Relaxed structures: Y6PdBi2

Films of Y6PdBi2 with (10-10) faces were cut to different thicknesses. Each has the bulk's composition, and bare surfaces. Indices refer to the conventional cell of the ordered crystal (P-62m). The in-plane lattice was held at the bulk's, and all atoms relaxed.

Y6PdBi2 (P-62m), relaxed in PBEsol:
{"group": "P-62m", "cell": {"a": 8.367, "c": 4.062}, "sites": [["Bi", "2d", "1/3", "2/3", 0.5], ["Pd", "1a", 0, 0, 0], ["Y", "3f", 0, 0.3996, 0], ["Y", "3g", 0, 0.7565, 0.5]]}

Y6PdBi2 (P-62m), relaxed in r2SCAN+D3(BJ)-ATM:
{"group": "P-62m", "cell": {"a": 8.419, "c": 4.136}, "sites": [["Bi", "2d", "1/3", "2/3", 0.5], ["Pd", "1a", 0, 0, 0], ["Y", "3f", 0, 0.3973, 0], ["Y", "3g", 0, 0.7569, 0.5]]}

The (10-10) surface of Y6PdBi2 (P-62m), 7.2 Å film, relaxed in r2SCAN:
9
Lattice="8.4542 0 0 0 4.1574 0 0 0 18.791" pbc="T T F"
Y 6.264 0 6.667
Bi 0.061 2.079 7.07
Y 3.209 2.079 7.526
Y 0.708 0 9.395
Pd 3.782 0 9.395
Y 6.03 2.079 9.395
Y 3.209 2.079 11.265
Bi 0.061 2.079 11.721
Y 6.264 0 12.124

The (10-10) surface of Y6PdBi2 (P-62m), 7.2 Å film, relaxed in PBEsol:
9
Lattice="8.3677 0 0 0 4.0622 0 0 0 18.791" pbc="T T F"
Y 6.152 0 6.658
Bi 0.055 2.031 7.086
Y 3.181 2.031 7.547
Y 0.724 0 9.395
Pd 3.785 0 9.395
Y 6.001 2.031 9.395
Y 3.181 2.031 11.244
Bi 0.055 2.031 11.705
Y 6.152 0 12.133

The (10-10) surface of Y6PdBi2 (P-62m), 7.2 Å film, relaxed in r2SCAN+D3(BJ)-ATM:
9
Lattice="8.4195 0 0 0 4.1356 0 0 0 18.791" pbc="T T F"
Y 6.23 0 6.659
Bi 0.062 2.068 7.074
Y 3.198 2.068 7.518
Y 0.711 0 9.395
Pd 3.771 0 9.395
Y 6.006 2.068 9.395
Y 3.198 2.068 11.273
Bi 0.062 2.068 11.717
Y 6.23 0 12.132

The (10-10) surface of Y6PdBi2 (P-62m), 14.5 Å film, relaxed in r2SCAN:
18
Lattice="8.4542 0 0 0 4.1574 0 0 0 26.0374" pbc="T T F"
Y 6.331 0 6.627
Bi 0.113 2.079 7.102
Y 3.245 2.079 7.384
Pd 3.928 0 9.177
Y 6.104 2.079 9.346
Y 0.806 0 9.422
Y 3.205 2.079 11.097
Bi 8.419 2.079 11.805
Y 5.894 0 12.297
Y 1.666 0 13.741
Bi 4.191 2.079 14.233
Y 7.432 2.079 14.941
Y 5.033 0 16.615
Y 1.877 2.079 16.692
Pd 8.155 0 16.86
Y 7.472 2.079 18.654
Bi 4.34 2.079 18.936
Y 2.104 0 19.41

The (10-10) surface of Y6PdBi2 (P-62m), 14.5 Å film, relaxed in PBEsol:
18
Lattice="8.3677 0 0 0 4.0622 0 0 0 26.0374" pbc="T T F"
Y 6.055 0 6.767
Bi 0.016 2.031 7.138
Y 3.064 2.031 7.532
Pd 4.156 0 9.086
Y 0.794 0 9.487
Y 6.145 2.031 9.472
Y 3.185 2.031 11.066
Bi 8.358 2.031 11.854
Y 5.881 0 12.367
Y 1.698 0 13.671
Bi 4.174 2.031 14.184
Y 7.369 2.031 14.971
Y 4.977 0 16.55
Y 1.961 2.031 16.565
Pd 8.34 0 16.951
Y 7.248 2.031 18.506
Bi 4.2 2.031 18.899
Y 1.871 0 19.271

The (10-10) surface of Y6PdBi2 (P-62m), 14.5 Å film, relaxed in r2SCAN+D3(BJ)-ATM:
18
Lattice="8.4195 0 0 0 4.1356 0 0 0 26.0374" pbc="T T F"
Y 6.295 0 6.637
Bi 0.112 2.068 7.119
Y 3.23 2.068 7.393
Pd 3.92 0 9.191
Y 0.804 0 9.436
Y 6.085 2.068 9.361
Y 3.191 2.068 11.106
Bi 8.383 2.068 11.81
Y 5.869 0 12.3
Y 1.659 0 13.737
Bi 4.173 2.068 14.227
Y 7.401 2.068 14.931
Y 5.013 0 16.601
Y 1.875 2.068 16.677
Pd 8.129 0 16.847
Y 7.439 2.068 18.644
Bi 4.322 2.068 18.919
Y 2.085 0 19.4

The (10-10) surface of Y6PdBi2 (P-62m), 21.7 Å film, relaxed in r2SCAN:
27
Lattice="8.4542 0 0 0 4.1574 0 0 0 33.2838" pbc="T T F"
Y 6.313 0 6.596
Bi 0.098 2.079 7.067
Y 3.232 2.079 7.356
Pd 3.914 0 9.145
Y 6.089 2.079 9.313
Y 0.793 0 9.388
Y 3.187 2.079 11.078
Bi 8.41 2.079 11.773
Y 5.892 0 12.26
Y 1.677 0 13.744
Bi 4.239 2.079 14.192
Y 7.438 2.079 14.89
Pd 0.109 0 16.642
Y 5.12 0 16.642
Y 2.113 2.079 16.642
Y 7.438 2.079 18.394
Bi 4.239 2.079 19.092
Y 1.677 0 19.539
Y 5.892 0 21.024
Bi 8.41 2.079 21.51
Y 3.187 2.079 22.206
Y 0.793 0 23.896
Y 6.089 2.079 23.971
Pd 3.914 0 24.139
Y 3.232 2.079 25.928
Bi 0.098 2.079 26.217
Y 6.313 0 26.688

The (10-10) surface of Y6PdBi2 (P-62m), 21.7 Å film, relaxed in PBEsol:
27
Lattice="8.3677 0 0 0 4.0622 0 0 0 33.2838" pbc="T T F"
Y 6.06 0 6.759
Bi 0.017 2.031 7.126
Y 3.073 2.031 7.53
Pd 4.115 0 9.119
Y 0.785 0 9.466
Y 6.124 2.031 9.458
Y 3.165 2.031 11.095
Bi 8.359 2.031 11.835
Y 5.864 0 12.342
Y 1.691 0 13.729
Bi 4.189 2.031 14.212
Y 7.367 2.031 14.897
Pd 0.049 0 16.642
Y 5.037 0 16.642
Y 2.074 2.031 16.642
Y 7.367 2.031 18.387
Bi 4.189 2.031 19.072
Y 1.691 0 19.555
Y 5.864 0 20.942
Bi 8.359 2.031 21.449
Y 3.165 2.031 22.188
Y 0.785 0 23.818
Y 6.124 2.031 23.826
Pd 4.115 0 24.165
Y 3.073 2.031 25.754
Bi 0.017 2.031 26.158
Y 6.06 0 26.525

The (10-10) surface of Y6PdBi2 (P-62m), 21.7 Å film, relaxed in r2SCAN+D3(BJ)-ATM:
27
Lattice="8.4195 0 0 0 4.1356 0 0 0 33.2838" pbc="T T F"
Y 6.28 0 6.619
Bi 0.1 2.068 7.099
Y 3.22 2.068 7.38
Pd 3.906 0 9.175
Y 6.071 2.068 9.342
Y 0.793 0 9.417
Y 3.175 2.068 11.103
Bi 8.376 2.068 11.792
Y 5.869 0 12.277
Y 1.671 0 13.752
Bi 4.219 2.068 14.203
Y 7.404 2.068 14.892
Pd 0.092 0 16.642
Y 5.093 0 16.642
Y 2.1 2.068 16.642
Y 7.404 2.068 18.392
Bi 4.219 2.068 19.081
Y 1.671 0 19.532
Y 5.869 0 21.007
Bi 8.376 2.068 21.492
Y 3.175 2.068 22.181
Y 0.793 0 23.867
Y 6.071 2.068 23.942
Pd 3.906 0 24.108
Y 3.22 2.068 25.903
Bi 0.1 2.068 26.185
Y 6.28 0 26.665
